Trigonal Nb2Zr3N5 from first principles

Nb2Zr3N5 was derived from Hf2Zr3N5 (R-3m; itself made from ZrN by substitution) by replacing Hf by Nb.

How was it computed?
The geometry is from PBE (420 eV cutoff) under symmetry constraints. Values from the machine-learned potential PET-OMAD-S follow a separate relaxation.

Computing times, on virtual CPUs of a shared Intel Xeon (Granite Rapids) server
Method | k-points | One run
PBE | 11×11×11 | 2 min on 1 CPU
r2SCAN+rVV10+SOC | 11×11×11 | 12 min on 2 CPUs
PET-OMAD-S | n/a | under 1 s on 1 CPU
One run is the wall time to compute the 10-atom cell from scratch, at fixed geometry with those k-points, plus any analysis of its bands, orbitals and charges, which differs between methods.

A machine-learned potential finds that this structure, once disturbed, distorts and gains at least 13 meV per atom. The density of states is a broadened average over interpolated bands, and can be 20% or more from the value at the Fermi level itself.

Where are the atoms?
{"space_group": "R-3m (No. 166, hexagonal axes)", "abc_angstrom": [3.199, 3.199, 39.16], "angles": [90, 90, 120], "sites": [["N", "6c", 0, 0, 0.1029], ["N", "6c", 0, 0, 0.2987], ["N", "3b", 0, 0, 0.5], ["Zr", "6c", 0, 0, 0.402], ["Zr", "3a", 0, 0, 0], ["Nb", "6c", 0, 0, 0.199]]}

What does the calculation predict?
Method | Formation energy (eV/atom) | Volume per atom (Å³) | Bulk modulus (GPa) | Density of states at E_F (states/eV per atom)
PBE | −1.419 | 11.57 | n/a | 0.39
PET-OMAD-S | −1.650 | 11.24 | 259 | n/a

It has no band gap in PBE, and the states at the Fermi level are mainly Nb d and Zr d.

What is known of its stability?
At 0 K, PET-OMAD-S finds it unstable, with imaginary vibration in a supercell of 40 atoms (down to 215i cm⁻¹).